Relaxed structures: AuAl

The outermost plane of Al on both faces of a (100) film of AuAl was replaced by Sn, Tl or Pb. The film has 16 atoms in its cell. They relaxed, at the in-plane lattice that an earlier step gave it.

A (100) film of AuAl, about 13 Å thick, relaxed in PBE:
16
Lattice="3.3797 0 0 0 6.4706 0 0 0 24.7377" pbc="T T F"
Al 2.535 5.377 6.705
Au 0.845 3.433 7.158
Au 0.845 0.479 7.876
Al 2.535 2.361 8.796
Al 0.845 4.813 9.476
Au 2.535 0.251 10.435
Au 2.535 3.625 11.115
Al 0.845 1.617 11.894
Al 2.535 5.69 12.844
Au 0.845 3.683 13.622
Au 0.845 0.585 14.303
Al 2.535 2.494 15.262
Al 0.845 4.947 15.941
Au 2.535 0.358 16.861
Au 2.535 3.874 17.58
Al 0.845 1.931 18.033

A (100) film of AuAl, about 13 Å thick, with Sn for the outermost Al, relaxed in PBE:
16
Lattice="3.3797 0 0 0 6.4706 0 0 0 24.3254" pbc="T T F"
Sn 2.535 5.478 5.902
Au 0.845 3.382 7.028
Au 0.845 0.429 7.766
Al 2.535 2.268 8.616
Al 0.845 4.749 9.222
Au 2.535 0.163 10.254
Au 2.535 3.608 10.897
Al 0.845 1.614 11.648
Al 2.535 5.693 12.677
Au 0.845 3.699 13.428
Au 0.845 0.674 14.072
Al 2.535 2.559 15.104
Al 0.845 5.039 15.709
Au 2.535 0.408 16.559
Au 2.535 3.925 17.297
Sn 0.845 1.829 18.423

A (100) film of AuAl, about 13 Å thick, with Tl for the outermost Al, relaxed in PBE:
16
Lattice="3.3797 0 0 0 6.4706 0 0 0 24.3254" pbc="T T F"
Tl 2.535 5.392 5.779
Au 0.845 3.217 7.062
Au 0.845 0.403 7.801
Al 2.535 2.203 8.708
Al 0.845 4.703 9.168
Au 2.535 0.087 10.294
Au 2.535 3.641 10.905
Al 0.845 1.627 11.586
Al 2.535 5.68 12.739
Au 0.845 3.666 13.421
Au 0.845 0.749 14.031
Al 2.535 2.604 15.158
Al 0.845 5.104 15.617
Au 2.535 0.434 16.524
Au 2.535 4.09 17.263
Tl 0.845 1.915 18.546

A (100) film of AuAl, about 13 Å thick, with Pb for the outermost Al, relaxed in PBE:
16
Lattice="3.3797 0 0 0 6.4706 0 0 0 24.3254" pbc="T T F"
Pb 2.535 5.536 5.707
Au 0.845 3.391 7.02
Au 0.845 0.429 7.779
Al 2.535 2.273 8.598
Al 0.845 4.742 9.208
Au 2.535 0.17 10.252
Au 2.535 3.612 10.892
Al 0.845 1.617 11.65
Al 2.535 5.69 12.675
Au 0.845 3.695 13.433
Au 0.845 0.667 14.074
Al 2.535 2.566 15.117
Al 0.845 5.034 15.727
Au 2.535 0.407 16.547
Au 2.535 3.917 17.305
Pb 0.845 1.771 18.618
